Relaxed structures: ScFe8Al3

One point defect at a time was put into ScFe8Al3: Sc-on-Al antisite (next to 3 Al, 12 Fe and 1 Sc); Al vacancy (next to 4 Al and 12 Fe); Fe vacancy (site 1 of 4). The perfect cell has 36 atoms. Its lattice was held, and the atoms relaxed.

ScFe8Al3 (P3m1), spin-polarized, relaxed in r2SCAN:
{"group": "P3m1", "cell": {"a": 4.857, "c": 7.848}, "sites": [["Al", "1a", 0, 0, 0.379], ["Al", "1b", "1/3", "2/3", 0.4969], ["Al", "1b", "1/3", "2/3", 0.8677], ["Fe", "1c", "2/3", "1/3", 0.4333], ["Fe", "1c", "2/3", "1/3", 0.9342], ["Fe", "3d", 0.0032, 0.5016, 0.1883], ["Fe", "3d", 0.3307, 0.1654, 0.6799], ["Sc", "1a", 0, 0, 0.9987]]}

ScFe8Al3 (P3m1), spin-polarized, relaxed in PBEsol:
{"group": "P3m1", "cell": {"a": 4.661, "c": 7.618}, "sites": [["Al", "1a", 0, 0, 0.3741], ["Al", "1b", "1/3", "2/3", 0.4993], ["Al", "1b", "1/3", "2/3", 0.8661], ["Fe", "1c", "2/3", "1/3", 0.4314], ["Fe", "1c", "2/3", "1/3", 0.9333], ["Fe", "3d", 0.0121, 0.5061, 0.1894], ["Fe", "3d", 0.3243, 0.1622, 0.6806], ["Sc", "1a", 0, 0, 0.0004]]}

A neutral Sc-on-Al antisite (next to 3 Al, 12 Fe and 1 Sc) in ScFe8Al3 (P3m1), 36-atom cell, spin-polarized, relaxed in r2SCAN:
{"group": "P31m", "cell": {"a": 8.413, "c": 7.848}, "sites": [["Al", "2b", "1/3", "2/3", 0.3789], ["Al", "3c", 0, 0.3335, 0.8676], ["Al", "3c", 0, 0.3339, 0.4985], ["Fe", "3c", 0, 0.4983, 0.1879], ["Fe", "3c", 0, 0.6626, 0.4338], ["Fe", "3c", 0, 0.6655, 0.9344], ["Fe", "3c", 0, 0.8331, 0.6835], ["Fe", "6d", 0.1675, 0.338, 0.1867], ["Fe", "6d", 0.1676, 0.6647, 0.6808], ["Sc", "1a", 0, 0, 0.3759], ["Sc", "1a", 0, 0, 0.9948], ["Sc", "2b", "1/3", "2/3", 0.997]]}

A neutral Sc-on-Al antisite (next to 3 Al, 12 Fe and 1 Sc) in ScFe8Al3 (P3m1), 36-atom cell, spin-polarized, relaxed in PBEsol:
{"group": "P31m", "cell": {"a": 8.074, "c": 7.618}, "sites": [["Al", "2b", "1/3", "2/3", 0.3742], ["Al", "3c", 0, 0.334, 0.8657], ["Al", "3c", 0, 0.3348, 0.5004], ["Fe", "3c", 0, 0.4924, 0.1898], ["Fe", "3c", 0, 0.6602, 0.4313], ["Fe", "3c", 0, 0.6653, 0.9355], ["Fe", "3c", 0, 0.8358, 0.685], ["Fe", "6d", 0.1636, 0.3379, 0.1866], ["Fe", "6d", 0.1708, 0.666, 0.6804], ["Sc", "1a", 0, 0, 0.3744], ["Sc", "1a", 0, 0, 0.9973], ["Sc", "2b", "1/3", "2/3", 0.9991]]}

A neutral Al vacancy (next to 4 Al and 12 Fe) in ScFe8Al3 (P3m1), 36-atom cell, spin-polarized, relaxed in r2SCAN:
{"group": "P31m", "cell": {"a": 8.413, "c": 7.848}, "sites": [["Al", "1a", 0, 0, 0.863], ["Al", "2b", "1/3", "2/3", 0.4958], ["Al", "2b", "1/3", "2/3", 0.8696], ["Al", "3c", 0, 0.6717, 0.38], ["Fe", "3c", 0, 0.1659, 0.1904], ["Fe", "3c", 0, 0.3338, 0.9342], ["Fe", "3c", 0, 0.3403, 0.4328], ["Fe", "3c", 0, 0.5028, 0.6804], ["Fe", "6d", 0.1676, 0.3353, 0.6797], ["Fe", "6d", 0.1697, 0.5013, 0.1873], ["Sc", "3c", 0, 0.6668, 0.9986]]}

A neutral Al vacancy (next to 4 Al and 12 Fe) in ScFe8Al3 (P3m1), 36-atom cell, spin-polarized, relaxed in PBEsol:
{"group": "P31m", "cell": {"a": 8.074, "c": 7.618}, "sites": [["Al", "1a", 0, 0, 0.8451], ["Al", "2b", "1/3", "2/3", 0.4974], ["Al", "2b", "1/3", "2/3", 0.8672], ["Al", "3c", 0, 0.6832, 0.3789], ["Fe", "3c", 0, 0.1599, 0.1874], ["Fe", "3c", 0, 0.334, 0.9338], ["Fe", "3c", 0, 0.3388, 0.432], ["Fe", "3c", 0, 0.5073, 0.6796], ["Fe", "6d", 0.1656, 0.8291, 0.6815], ["Fe", "6d", 0.1723, 0.506, 0.1903], ["Sc", "3c", 0, 0.6684, 0.0013]]}

A neutral Fe vacancy (site 1 of 4) in ScFe8Al3 (P3m1), 36-atom cell, spin-polarized, relaxed in r2SCAN:
{"group": "P31m", "cell": {"a": 8.413, "c": 7.848}, "sites": [["Al", "3c", 0, 0.3317, 0.3776], ["Al", "3c", 0, 0.6546, 0.8657], ["Al", "3c", 0, 0.6652, 0.4974], ["Fe", "1a", 0, 0, 0.4382], ["Fe", "2b", "1/3", "2/3", 0.432], ["Fe", "2b", "1/3", "2/3", 0.9321], ["Fe", "3c", 0, 0.1653, 0.6926], ["Fe", "3c", 0, 0.8326, 0.1864], ["Fe", "6d", 0.1644, 0.6661, 0.1865], ["Fe", "6d", 0.1663, 0.4949, 0.6782], ["Sc", "3c", 0, 0.3269, 0.9986]]}

A neutral Fe vacancy (site 1 of 4) in ScFe8Al3 (P3m1), 36-atom cell, spin-polarized, relaxed in PBEsol (doubtful):
{"group": "P31m", "cell": {"a": 8.074, "c": 7.618}, "sites": [["Al", "3c", 0, 0.3335, 0.3744], ["Al", "3c", 0, 0.6546, 0.8631], ["Al", "3c", 0, 0.6633, 0.4994], ["Fe", "1a", 0, 0, 0.4373], ["Fe", "2b", "1/3", "2/3", 0.4291], ["Fe", "2b", "1/3", "2/3", 0.9331], ["Fe", "3c", 0, 0.1683, 0.6817], ["Fe", "3c", 0, 0.8287, 0.1983], ["Fe", "6d", 0.1589, 0.6637, 0.1858], ["Fe", "6d", 0.1631, 0.4936, 0.6804], ["Sc", "3c", 0, 0.3217, 0.0002]]}
